Relaxed structures: Nb2O5

The crystal structure of Nb2O5 was changed from I4/mmm to Pmmn, Pbam or P2/m. The composition was held, and the atoms and the lattice relaxed within each structure's symmetry.

Nb2O5 (I4/mmm), unstable to distortion according to a learned potential, relaxed in r2SCAN (VASP):
{"group": "I4/mmm", "cell": {"a": 5.24, "c": 9.599}, "sites": [["Nb", "4e", 0, 0, 0.1966], ["O", "2a", 0, 0, 0], ["O", "8f", 0.25, 0.25, 0.25]]}

Nb2O5 (Pmmn), relaxed in r2SCAN (VASP):
{"group": "Pmmn", "origin": 2, "cell": {"a": 3.821, "b": 12.932, "c": 3.97}, "sites": [["Nb", "4e", 0.25, 0.1038, 0.9324], ["O", "2a", 0.25, 0.25, 0.9867], ["O", "4e", 0.25, 0.1011, 0.4841], ["O", "4e", 0.25, 0.5653, 0.0058]]}

Nb2O5 (P2/m), unstable to distortion according to a learned potential, relaxed in r2SCAN (VASP):
{"group": "P2/m", "cell": {"a": 3.833, "b": 3.853, "c": 6.783, "beta": 105.23}, "sites": [["Nb", "2m", 0.3552, 0, 0.2098], ["O", "1g", 0.5, 0, 0.5], ["O", "2m", 0.191, 0, 0.8693], ["O", "2n", 0.3295, 0.5, 0.2009]]}

Nb2O5 (P2/m), unstable to distortion according to a learned potential, relaxed in PBE (VASP):
{"group": "P2/m", "cell": {"a": 3.855, "b": 3.873, "c": 6.819, "beta": 105.02}, "sites": [["Nb", "2m", 0.3564, 0, 0.2102], ["O", "1g", 0.5, 0, 0.5], ["O", "2m", 0.1919, 0, 0.8689], ["O", "2n", 0.3278, 0.5, 0.2032]]}
